Relaxed structures: In6P2As3Sb

One point defect at a time was put into In6P2As3Sb: In vacancy (site 2 of 6); Sb-on-In antisite (site 3 of 6); In vacancy (site 4 of 6). The perfect cell has 36 atoms. Its lattice was held, and the atoms relaxed.

In6P2As3Sb (P3m1), relaxed in r2SCAN:
{"group": "P3m1", "cell": {"a": 3.969, "c": 20.31}, "sites": [["As", "1b", "1/3", "2/3", 0.3246], ["As", "1b", "1/3", "2/3", 0.8383], ["As", "1c", "2/3", "1/3", 0.1592], ["In", "1a", 0, 0, 0.2368], ["In", "1a", 0, 0, 0.7597], ["In", "1b", "1/3", "2/3", 0.0738], ["In", "1b", "1/3", "2/3", 0.6077], ["In", "1c", "2/3", "1/3", 0.4002], ["In", "1c", "2/3", "1/3", 0.9224], ["P", "1a", 0, 0, 0.9986], ["P", "1c", "2/3", "1/3", 0.6765], ["Sb", "1a", 0, 0, 0.5022]]}

In6P2As3Sb (P3m1), relaxed in PBEsol:
{"group": "P3m1", "cell": {"a": 3.925, "c": 20.326}, "sites": [["As", "1b", "1/3", "2/3", 0.3244], ["As", "1b", "1/3", "2/3", 0.8385], ["As", "1c", "2/3", "1/3", 0.1586], ["In", "1a", 0, 0, 0.2379], ["In", "1a", 0, 0, 0.7579], ["In", "1b", "1/3", "2/3", 0.0732], ["In", "1b", "1/3", "2/3", 0.6072], ["In", "1c", "2/3", "1/3", 0.4016], ["In", "1c", "2/3", "1/3", 0.9225], ["P", "1a", 0, 0, 0.9984], ["P", "1c", "2/3", "1/3", 0.6771], ["Sb", "1a", 0, 0, 0.5028]]}

A neutral In vacancy (site 2 of 6) in In6P2As3Sb (P3m1), 36-atom cell, relaxed in r2SCAN:
{"group": "P31m", "cell": {"a": 6.874, "c": 20.31}, "sites": [["As", "3c", 0, 0.3326, 0.1617], ["As", "3c", 0, 0.3394, 0.6742], ["As", "3c", 0, 0.6577, 0.8425], ["In", "1a", 0, 0, 0.2411], ["In", "2b", "1/3", "2/3", 0.2406], ["In", "2b", "1/3", "2/3", 0.7614], ["In", "3c", 0, 0.3329, 0.3932], ["In", "3c", 0, 0.3362, 0.9236], ["In", "3c", 0, 0.6646, 0.6017], ["In", "3c", 0, 0.6674, 0.0771], ["P", "1a", 0, 0, 0.9991], ["P", "2b", "1/3", "2/3", 0.0027], ["P", "3c", 0, 0.6671, 0.3238], ["Sb", "1a", 0, 0, 0.5018], ["Sb", "2b", "1/3", "2/3", 0.4965]]}

A neutral In vacancy (site 2 of 6) in In6P2As3Sb (P3m1), 36-atom cell, relaxed in PBEsol:
{"group": "P31m", "cell": {"a": 6.799, "c": 20.326}, "sites": [["As", "3c", 0, 0.3334, 0.1612], ["As", "3c", 0, 0.3346, 0.6752], ["As", "3c", 0, 0.665, 0.8417], ["In", "1a", 0, 0, 0.2427], ["In", "2b", "1/3", "2/3", 0.2427], ["In", "2b", "1/3", "2/3", 0.7612], ["In", "3c", 0, 0.3318, 0.3938], ["In", "3c", 0, 0.3403, 0.9238], ["In", "3c", 0, 0.6605, 0.6009], ["In", "3c", 0, 0.6689, 0.0767], ["P", "1a", 0, 0, 0.9984], ["P", "2b", "1/3", "2/3", 0.0021], ["P", "3c", 0, 0.6665, 0.3233], ["Sb", "1a", 0, 0, 0.5016], ["Sb", "2b", "1/3", "2/3", 0.4969]]}

A neutral Sb-on-In antisite (site 3 of 6) in In6P2As3Sb (P3m1), 36-atom cell, relaxed in r2SCAN:
{"group": "P31m", "cell": {"a": 6.874, "c": 20.31}, "sites": [["As", "1a", 0, 0, 0.843], ["As", "2b", "1/3", "2/3", 0.8393], ["As", "3c", 0, 0.6672, 0.1619], ["As", "3c", 0, 0.6711, 0.6745], ["In", "1a", 0, 0, 0.078], ["In", "2b", "1/3", "2/3", 0.0781], ["In", "2b", "1/3", "2/3", 0.5991], ["In", "3c", 0, 0.3275, 0.7651], ["In", "3c", 0, 0.3343, 0.2402], ["In", "3c", 0, 0.6658, 0.9271], ["In", "3c", 0, 0.6687, 0.3923], ["P", "1a", 0, 0, 0.3239], ["P", "2b", "1/3", "2/3", 0.3237], ["P", "3c", 0, 0.3341, 0.0013], ["Sb", "1a", 0, 0, 0.5961], ["Sb", "3c", 0, 0.3423, 0.4971]]}

A neutral Sb-on-In antisite (site 3 of 6) in In6P2As3Sb (P3m1), 36-atom cell, relaxed in PBEsol:
{"group": "P31m", "cell": {"a": 6.799, "c": 20.326}, "sites": [["As", "1a", 0, 0, 0.8436], ["As", "2b", "1/3", "2/3", 0.84], ["As", "3c", 0, 0.6668, 0.1616], ["As", "3c", 0, 0.6694, 0.6752], ["In", "1a", 0, 0, 0.0771], ["In", "2b", "1/3", "2/3", 0.0776], ["In", "2b", "1/3", "2/3", 0.5987], ["In", "3c", 0, 0.3283, 0.7637], ["In", "3c", 0, 0.3343, 0.2421], ["In", "3c", 0, 0.6659, 0.9273], ["In", "3c", 0, 0.6694, 0.3925], ["P", "1a", 0, 0, 0.3225], ["P", "2b", "1/3", "2/3", 0.3231], ["P", "3c", 0, 0.3343, 0.0015], ["Sb", "1a", 0, 0, 0.5959], ["Sb", "3c", 0, 0.3429, 0.4968]]}

A neutral In vacancy (site 4 of 6) in In6P2As3Sb (P3m1), 36-atom cell, relaxed in r2SCAN:
35
Lattice="5.9532 3.4371 0 5.9532 -3.4371 0 0 0 -20.3101" pbc="T T T"
In 7.918 -2.299 -18.851
In 5.925 1.132 -18.837
In 9.894 1.132 -18.837
As 5.934 -1.163 -17.118
As 9.882 -1.166 -17.115
As 7.91 2.288 -17.118
In 3.952 -0.028 -15.566
In 7.903 0.004 -15.565
In 11.876 -0.013 -15.576
As 9.91 1.075 -13.778
As 5.882 1.176 -13.779
As 7.836 -2.346 -13.658
In 5.893 -1.098 -12.316
In 7.944 2.22 -12.317
In 9.814 -1.204 -12.211
Sb 4.127 -0.055 -10.224
Sb 7.967 0.17 -10.224
Sb 7.696 -2.427 -8.191
In 5.782 0.968 -8.02
In 9.679 1.093 -8.018
P 9.553 -1.354 -6.808
P 5.785 -1.363 -6.708
P 7.661 2.262 -6.708
In 7.904 -0.078 -4.865
In 3.884 0.013 -4.864
In 6.011 -3.401 -4.803
As 5.895 1.126 -3.417
As 9.873 1.107 -3.417
As 7.909 -2.305 -3.265
In 5.918 -1.149 -1.59
In 9.92 -1.144 -1.584
In 7.915 2.268 -1.589
P 3.959 -0.013 -0.089
P 7.919 0.003 -0.089
P 11.884 -0.01 -0.076

A neutral In vacancy (site 4 of 6) in In6P2As3Sb (P3m1), 36-atom cell, relaxed in PBEsol:
35
Lattice="5.888 3.3995 0 5.888 -3.3995 0 0 0 -20.3259" pbc="T T T"
In 7.815 -2.284 -18.885
In 5.847 1.112 -18.878
In 9.772 1.113 -18.878
As 5.852 -1.151 -17.136
As 9.773 -1.154 -17.137
As 7.815 2.247 -17.136
In 11.742 -0.017 -15.556
In 3.894 -0.026 -15.526
In 7.81 -0.01 -15.525
As 9.821 1.079 -13.762
As 5.841 1.173 -13.762
As 7.788 -2.298 -13.747
In 5.861 -1.094 -12.266
In 7.867 2.229 -12.266
In 9.724 -1.181 -12.186
Sb 3.972 -0.086 -10.2
Sb 7.798 0.088 -10.2
Sb 7.675 -2.364 -8.187
In 5.769 0.999 -8.052
In 9.635 1.103 -8.05
P 9.55 -1.282 -6.803
P 5.757 -1.282 -6.668
P 7.653 2.232 -6.667
In 5.893 -3.394 -4.884
In 7.791 -0.055 -4.948
In 3.845 -0.019 -4.946
As 5.815 1.107 -3.385
As 9.75 1.088 -3.386
As 7.816 -2.282 -3.31
In 5.836 -1.155 -1.619
In 9.787 -1.145 -1.605
In 7.803 2.237 -1.619
P 3.89 -0.024 -0.095
P 7.809 -0.013 -0.095
P 11.737 -0.019 -0.082
